Relaxed structures from a DFT study of Sb on Ca's site in CaF2 (Fm-3m)

They can include metastable forms and reference structures, such as a clean host or a free molecule. Learned potentials proposed many of the starting structures, and made any amorphous part.

A periodic cell (Ca19F40Sb, charge -4, atomic moments summing to 0.4 μB), relaxed in r2SCAN:
60
Lattice="-2.7192 5.4383 8.1575 8.1575 5.4383 2.7192 -8.1575 5.4383 -2.7192" pbc="T T T"
F -6.604 6.945 -1.215
Ca -2.688 2.67 -0.057
Ca -2.649 8.168 -0.089
Ca -5.428 5.441 -0.025
F -1.266 6.709 1.217
F -4.029 4.134 1.263
F -1.247 4.153 1.269
F 3.902 6.635 1.34
F -4.067 6.855 1.254
F 1.342 4.081 1.39
F -6.753 6.781 1.402
F 1.317 6.798 1.425
F 1.555 9.364 1.51
F -4.317 9.71 1.482
F 3.905 4.035 1.553
F -2.125 8.774 2.072
Sb 7.307 5.409 2.494
Ca -2.615 5.456 2.575
Ca -0.036 2.672 2.701
Ca -0.045 8.204 2.697
Ca -2.676 10.86 2.687
Ca 2.603 5.442 2.76
Ca -5.34 8.164 2.765
F -3.955 6.72 3.877
F 3.864 6.884 3.949
F -9.233 9.301 3.897
F -1.346 4.119 4.012
F -1.333 6.769 4.017
F -3.997 12.199 4.03
F 1.272 4.028 4.103
F 1.281 6.834 4.129
F -3.953 9.538 4.123
F 1.423 9.529 4.137
F -6.651 9.557 4.079
F -1.245 9.546 4.24
F -1.274 12.224 4.285
F 6.075 7.488 4.796
Ca -2.758 13.691 5.434
Ca 0.01 5.433 5.456
Ca -2.741 8.061 5.476
Ca 2.797 8.172 5.474
Ca -5.292 10.86 5.465
Ca 0.048 10.88 5.497
F -4.993 7.69 5.838
F -1.081 6.967 6.649
F 4.193 9.603 6.582
F 1.412 12.235 6.745
F 1.501 6.763 6.805
F -6.717 9.541 6.792
F 1.377 9.537 6.793
F -6.693 12.133 6.79
F -3.868 12.153 6.798
F -1.261 9.516 6.871
F -3.908 9.585 6.861
F -1.224 12.187 6.913
Ca 2.749 10.882 8.114
Ca 0.113 8.125 8.197
Ca -2.586 10.865 8.156
Ca 0.102 13.604 8.181
F 3.141 8.608 8.522

A periodic cell (Ca19F40Sb, charge -4, atomic moments summing to 0.4 μB), relaxed in r2SCAN:
60
Lattice="-2.7192 5.4383 8.1575 8.1575 5.4383 2.7192 -8.1575 5.4383 -2.7192" pbc="T T T"
F -4.198 3.985 -1.333
Sb 0.004 1.043 0.009
Ca -2.916 2.56 -0.015
F -2.009 4.59 0.047
Ca -5.512 5.384 -0.015
Ca -2.716 8.084 -0.015
F -4.057 6.63 1.343
F -4.169 9.37 1.275
F 4.019 6.57 1.38
F -1.367 6.787 1.361
F 1.385 6.784 1.377
F -1.506 9.34 1.413
F -6.847 6.551 1.476
F 1.421 9.34 1.516
F -6.84 9.388 1.597
F 0.07 4.59 2.018
F -2.156 2.707 2.133
F 2.149 2.688 2.176
Ca -2.539 5.069 2.487
Ca 2.502 5.07 2.559
Ca -2.692 10.816 2.641
Ca -5.427 7.97 2.724
Ca -0.003 8.082 2.723
Ca -0.002 2.557 2.931
F -4.011 9.377 3.852
F -4.01 6.558 3.979
F -1.372 6.569 3.99
F 3.984 6.551 4.022
F -9.348 9.351 4.029
F -1.367 9.416 3.957
F 3.857 9.384 4.024
F 1.353 6.633 4.069
F -4.041 12.073 4.087
F -1.322 3.986 4.208
F -6.68 9.362 4.166
F 1.283 9.369 4.182
F -1.327 12.012 4.153
Ca -2.687 7.988 5.235
Ca 2.735 7.971 5.44
Ca -2.691 13.527 5.432
Ca -0.011 5.401 5.524
Ca -5.197 10.503 5.606
Ca -0.155 10.507 5.67
F -4.835 8.144 5.996
F -0.52 8.081 6.011
F -2.747 10.029 6.132
F 4.175 9.375 6.697
F -6.711 12.011 6.778
F 1.36 12.062 6.823
F -4.077 12.228 6.774
F -1.33 12.233 6.788
F 1.494 6.545 6.862
F 1.6 9.375 6.852
F -0.69 10.015 8.085
Ca 0.218 7.986 8.172
Ca 2.812 10.817 8.173
Ca -2.707 10.986 8.155
Ca 0.018 13.525 8.171
F 4.033 9.343 9.361
F 1.493 9.423 9.49
